Relaxed structures: TlSbTe2

Films of TlSbTe2 with (11-20) faces were cut to different thicknesses. Each has the bulk's composition, and bare surfaces. The in-plane lattice was held at the bulk's, and all atoms relaxed.

The (11-20) surface of TlSbTe2 (R-3m), 4.5 Å film, relaxed in PBE (VASP):
8
Lattice="8.3566 0 0 -2.4207 7.4045 0 0 0 15.2488" pbc="T T F"
Tl -1.21 3.702 6.329
Te 1.687 1.893 6.7
Te 4.249 5.511 6.7
Sb 4.178 0 6.814
Sb 2.968 3.702 8.434
Te 5.459 1.809 8.549
Te 0.477 5.595 8.549
Tl 0 0 8.92

The (11-20) surface of TlSbTe2 (R-3m), 6.7 Å film, relaxed in PBE (VASP):
12
Lattice="8.3566 0 0 -2.4207 7.4045 0 0 0 17.4976" pbc="T T F"
Tl -1.21 3.702 6.385
Te 1.776 1.877 6.574
Te 4.16 5.528 6.574
Sb 4.178 0 6.709
Tl 0 0 8.749
Te 5.413 1.792 8.749
Sb 2.968 3.702 8.749
Te 0.523 5.613 8.749
Sb 4.178 0 10.788
Te 1.776 1.877 10.924
Te 4.16 5.528 10.924
Tl -1.21 3.702 11.113

The (11-20) surface of TlSbTe2 (R-3m), 9.0 Å film, relaxed in PBE (VASP):
16
Lattice="8.3566 0 0 -2.4207 7.4045 0 0 0 19.7464" pbc="T T F"
Tl -1.21 3.702 6.378
Te 1.724 1.918 6.507
Te 4.212 5.486 6.507
Sb 4.178 0 6.822
Sb 2.968 3.702 8.384
Tl 0 0 8.583
Te 5.443 1.804 8.618
Te 0.493 5.6 8.618
Te 1.703 1.898 11.129
Te 4.233 5.506 11.129
Tl -1.21 3.702 11.163
Sb 4.178 0 11.362
Sb 2.968 3.702 12.925
Te 5.422 1.784 13.239
Te 0.514 5.62 13.239
Tl 0 0 13.369

The (11-20) surface of TlSbTe2 (R-3m), 11.2 Å film, relaxed in PBE (VASP):
20
Lattice="8.3566 0 0 -2.4207 7.4045 0 0 0 21.9953" pbc="T T F"
Tl -1.21 3.702 6.44
Te 1.771 1.914 6.54
Te 4.165 5.491 6.54
Sb 4.178 0 6.815
Sb 2.968 3.702 8.608
Tl 0 0 8.656
Te 5.42 1.791 8.747
Te 0.515 5.614 8.747
Sb 4.178 0 10.998
Te 1.719 1.928 10.998
Tl -1.21 3.702 10.998
Te 4.217 5.476 10.998
Te 5.42 1.791 13.249
Te 0.515 5.614 13.249
Tl 0 0 13.34
Sb 2.968 3.702 13.387
Sb 4.178 0 15.181
Te 1.771 1.914 15.456
Te 4.165 5.491 15.456
Tl -1.21 3.702 15.555
